Relaxed structures: TaNbC2

One point defect at a time was put into TaNbC2: C vacancy (next to 4 Nb and 2 Ta); Nb vacancy; Nb-on-Ta antisite. The perfect cell has 32 atoms. Its lattice was held, and the atoms relaxed.

A neutral C vacancy (next to 4 Nb and 2 Ta) in TaNbC2 (Pmma), 32-atom cell, relaxed in PBEsol:
{"group": "C2/m", "cell": {"a": 10.625, "b": 12.342, "c": 7.537, "beta": 134.82}, "sites": [["C", "2a", 0, 0, 0], ["C", "4e", 0.25, 0.25, 0], ["C", "4g", 0, 0.2502, 0], ["C", "4h", 0, 0.127, 0.5], ["C", "4h", 0, 0.3756, 0.5], ["C", "4i", 0.2397, 0.5, 0.0001], ["C", "8j", 0.249, 0.1245, 0.4989], ["Nb", "8j", 0.2083, 0.1243, 0.1639], ["Nb", "8j", 0.2158, 0.3718, 0.1714], ["Ta", "4i", 0.0413, 0.5, 0.3419], ["Ta", "4i", 0.0429, 0, 0.3355], ["Ta", "8j", 0.042, 0.2521, 0.3301]]}

A neutral Nb vacancy in TaNbC2 (Pmma), 32-atom cell, relaxed in PBEsol:
{"group": "Fmm2", "cell": {"a": 10.625, "b": 12.342, "c": 10.693}, "sites": [["C", "8d", 0.1244, 0, 0.5013], ["C", "8d", 0.1257, 0, 0.0015], ["C", "16e", 0.1242, 0.1264, 0.7496], ["C", "16e", 0.1243, 0.2496, 0.999], ["C", "16e", 0.1265, 0.125, 0.25], ["Nb", "4a", 0, 0, 0.3317], ["Nb", "8b", 0.25, 0.25, 0.1648], ["Nb", "8c", 0, 0.2479, 0.8316], ["Nb", "8d", 0.2429, 0, 0.6708], ["Ta", "8c", 0, 0.1221, 0.082], ["Ta", "8c", 0, 0.1253, 0.587], ["Ta", "16e", 0.2446, 0.1234, 0.9157]]}

A neutral Nb-on-Ta antisite in TaNbC2 (Pmma), 32-atom cell, relaxed in PBEsol:
{"group": "Fmm2", "cell": {"a": 10.625, "b": 12.342, "c": 10.693}, "sites": [["C", "8d", 0.1249, 0, 0.8751], ["C", "8d", 0.1253, 0, 0.3754], ["C", "16e", 0.1249, 0.2499, 0.3749], ["C", "16e", 0.125, 0.125, 0.625], ["C", "16e", 0.1252, 0.1253, 0.1249], ["Nb", "4a", 0, 0, 0.2082], ["Nb", "8c", 0, 0.1247, 0.4579], ["Nb", "8c", 0, 0.1251, 0.9581], ["Nb", "16e", 0.25, 0.125, 0.2922], ["Ta", "4a", 0, 0, 0.7082], ["Ta", "8b", 0.25, 0.25, 0.0414], ["Ta", "8c", 0, 0.2499, 0.2081], ["Ta", "8d", 0.2497, 0, 0.0419]]}
